Relaxed structures: K2SnCl6

Biaxial strain was applied to K2SnCl6 in the (001) plane. Positive strain is tensile. The atoms and the rest of the lattice relaxed, so that the only stress is the imposed one.

K2SnCl6 (Fm-3m), -2% biaxial strain in the (001) plane, relaxed in r2SCAN (VASP):
{"group": "I4/mmm", "cell": {"a": 6.928, "c": 10.198}, "sites": [["Cl", "4e", 0, 0, 0.2404], ["Cl", "8h", 0.248, 0.248, 0], ["K", "4d", 0, 0.5, 0.25], ["Sn", "2a", 0, 0, 0]]}

K2SnCl6 (Fm-3m), -2% biaxial strain in the (001) plane, relaxed in PBEsol (GPAW):
{"group": "I4/mmm", "cell": {"a": 6.874, "c": 10.119}, "sites": [["Cl", "4e", 0, 0, 0.2419], ["Cl", "8h", 0.2497, 0.2497, 0], ["K", "4d", 0, 0.5, 0.25], ["Sn", "2a", 0, 0, 0]]}

K2SnCl6 (Fm-3m), -2% biaxial strain in the (001) plane, relaxed in LDA (CP2K):
{"group": "I4/mmm", "cell": {"a": 6.693, "c": 9.87}, "sites": [["Cl", "4e", 0, 0, 0.2465], ["Cl", "8h", 0.2455, 0.2455, 0.5], ["K", "4d", 0, 0.5, 0.25], ["Sn", "2a", 0, 0, 0]]}

K2SnCl6 (Fm-3m), -1% biaxial strain in the (001) plane, relaxed in r2SCAN (VASP):
{"group": "I4/mmm", "cell": {"a": 6.999, "c": 10.099}, "sites": [["Cl", "4e", 0, 0, 0.2422], ["Cl", "8h", 0.2461, 0.2461, 0], ["K", "4d", 0, 0.5, 0.25], ["Sn", "2a", 0, 0, 0]]}

K2SnCl6 (Fm-3m), -1% biaxial strain in the (001) plane, relaxed in PBEsol (GPAW):
{"group": "I4/mmm", "cell": {"a": 6.945, "c": 10.02}, "sites": [["Cl", "4e", 0, 0, 0.2438], ["Cl", "8h", 0.2477, 0.2477, 0], ["K", "4d", 0, 0.5, 0.25], ["Sn", "2a", 0, 0, 0]]}

K2SnCl6 (Fm-3m), -1% biaxial strain in the (001) plane, relaxed in LDA (CP2K):
{"group": "I4/mmm", "cell": {"a": 6.762, "c": 9.766}, "sites": [["Cl", "4e", 0, 0, 0.2485], ["Cl", "8h", 0.2474, 0.2474, 0.5], ["K", "4d", 0, 0.5, 0.25], ["Sn", "2a", 0, 0, 0]]}

K2SnCl6 (Fm-3m), +1% biaxial strain in the (001) plane, relaxed in r2SCAN (VASP):
{"group": "I4/mmm", "cell": {"a": 7.14, "c": 9.893}, "sites": [["Cl", "4e", 0, 0, 0.2462], ["Cl", "8h", 0.2422, 0.2422, 0], ["K", "4d", 0, 0.5, 0.25], ["Sn", "2a", 0, 0, 0]]}

K2SnCl6 (Fm-3m), +1% biaxial strain in the (001) plane, relaxed in PBEsol (GPAW):
{"group": "I4/mmm", "cell": {"a": 7.085, "c": 9.815}, "sites": [["Cl", "4e", 0, 0, 0.2479], ["Cl", "8h", 0.2437, 0.2437, 0], ["K", "4d", 0, 0.5, 0.25], ["Sn", "2a", 0, 0, 0]]}

K2SnCl6 (Fm-3m), +1% biaxial strain in the (001) plane, relaxed in LDA (CP2K):
{"group": "I4/mmm", "cell": {"a": 6.898, "c": 9.549}, "sites": [["Cl", "4e", 0, 0, 0.253], ["Cl", "8h", 0.2487, 0.2487, 0], ["K", "4d", 0, 0.5, 0.25], ["Sn", "2a", 0, 0, 0]]}

K2SnCl6 (Fm-3m), +2% biaxial strain in the (001) plane, relaxed in r2SCAN (VASP):
{"group": "I4/mmm", "cell": {"a": 7.211, "c": 9.786}, "sites": [["Cl", "4e", 0, 0, 0.2485], ["Cl", "8h", 0.2402, 0.2402, 0], ["K", "4d", 0, 0.5, 0.25], ["Sn", "2a", 0, 0, 0]]}

K2SnCl6 (Fm-3m), +2% biaxial strain in the (001) plane, relaxed in PBEsol (GPAW):
{"group": "I4/mmm", "cell": {"a": 7.155, "c": 9.709}, "sites": [["Cl", "4e", 0, 0, 0.2502], ["Cl", "8h", 0.2417, 0.2417, 0], ["K", "4d", 0, 0.5, 0.25], ["Sn", "2a", 0, 0, 0]]}

K2SnCl6 (Fm-3m), +2% biaxial strain in the (001) plane, relaxed in LDA (CP2K):
{"group": "I4/mmm", "cell": {"a": 6.967, "c": 9.434}, "sites": [["Cl", "4e", 0, 0, 0.2556], ["Cl", "8h", 0.2467, 0.2467, 0], ["K", "4d", 0, 0.5, 0.25], ["Sn", "2a", 0, 0, 0]]}

K2SnCl6 (Fm-3m), +2% biaxial strain in the (001) plane, other dimensions held, relaxed in r2SCAN (VASP):
{"group": "I4/mmm", "cell": {"a": 7.211, "c": 9.998}, "sites": [["Cl", "4e", 0, 0, 0.2441], ["Cl", "8h", 0.2402, 0.2402, 0], ["K", "4d", 0, 0.5, 0.25], ["Sn", "2a", 0, 0, 0]]}

K2SnCl6 (Fm-3m), +2% biaxial strain in the (001) plane, other dimensions held, relaxed in PBEsol (GPAW):
{"group": "I4/mmm", "cell": {"a": 7.155, "c": 9.92}, "sites": [["Cl", "4e", 0, 0, 0.2457], ["Cl", "8h", 0.2417, 0.2417, 0], ["K", "4d", 0, 0.5, 0.25], ["Sn", "2a", 0, 0, 0]]}

K2SnCl6 (Fm-3m), +2% biaxial strain in the (001) plane, other dimensions held, relaxed in LDA (CP2K):
{"group": "I4/mmm", "cell": {"a": 6.967, "c": 9.659}, "sites": [["Cl", "4e", 0, 0, 0.2508], ["Cl", "8h", 0.2468, 0.2468, 0], ["K", "4d", 0, 0.5, 0.25], ["Sn", "2a", 0, 0, 0]]}
